Relaxed structures: CrCoP

In CrCoP, one P atom in 8 was replaced by Se or Te. All runs used one cell of 24 atoms, in which the atoms and the lattice relaxed.

Se substituting for P in CrCoP (Pnma), 1 in 8, spin-polarized, relaxed in PBEsol:
24
Lattice="-5.6754 3.4979 -0.0015 5.6754 3.4979 0.0015 -0.0017 -3.4979 -6.6328" pbc="T T T"
Co -2.036 0.874 -6.27
Co 3.648 0.874 -6.211
P -4.182 0.874 -5.819
P 1.466 0.874 -5.823
Cr -0.121 -0.919 -5.516
Cr -0.121 2.668 -5.516
Cr 2.636 2.56 -4.472
Cr -3.04 2.687 -4.474
Se -1.393 0.874 -4.143
P 4.328 0.874 -4.137
Co 0.83 0.874 -3.722
Co 0.833 4.372 -3.738
Co -0.8 -0.913 -2.868
Co -0.8 2.662 -2.868
P -4.318 2.622 -2.487
P 1.357 2.625 -2.486
Cr 2.976 0.874 -2.166
Cr -2.706 0.874 -2.124
Cr 0.154 0.874 -1.134
Cr 0.164 4.372 -1.145
P -1.475 2.617 -0.816
P 4.201 2.63 -0.815
Co -3.648 2.619 -0.424
Co 2.027 2.628 -0.422

Te substituting for P in CrCoP (Pnma), 1 in 8, spin-polarized, relaxed in PBEsol:
24
Lattice="-5.732 3.5274 -0.0148 5.732 3.5274 0.0148 -0.0171 -3.5274 -6.6927" pbc="T T T"
Co -2.102 0.882 -6.433
Co 3.662 0.882 -6.261
P -4.221 0.882 -5.887
P 1.45 0.882 -5.879
Cr -0.12 -0.971 -5.591
Cr -0.12 2.735 -5.591
Cr 2.607 -0.753 -4.522
Cr 2.607 2.517 -4.522
Te -1.432 0.882 -4.193
P 4.372 0.882 -4.172
Co 0.854 4.409 -3.778
Co 0.889 0.882 -3.726
Co -0.786 -0.985 -2.855
Co -0.786 2.749 -2.855
P -4.364 2.638 -2.511
P 1.368 2.653 -2.496
Cr 2.995 0.882 -2.19
Cr -2.788 0.882 -2.074
Cr 0.151 0.882 -1.141
Cr 0.184 4.409 -1.136
P -1.489 2.629 -0.822
P 4.243 2.662 -0.807
Co -3.689 2.637 -0.437
Co 2.043 2.654 -0.422
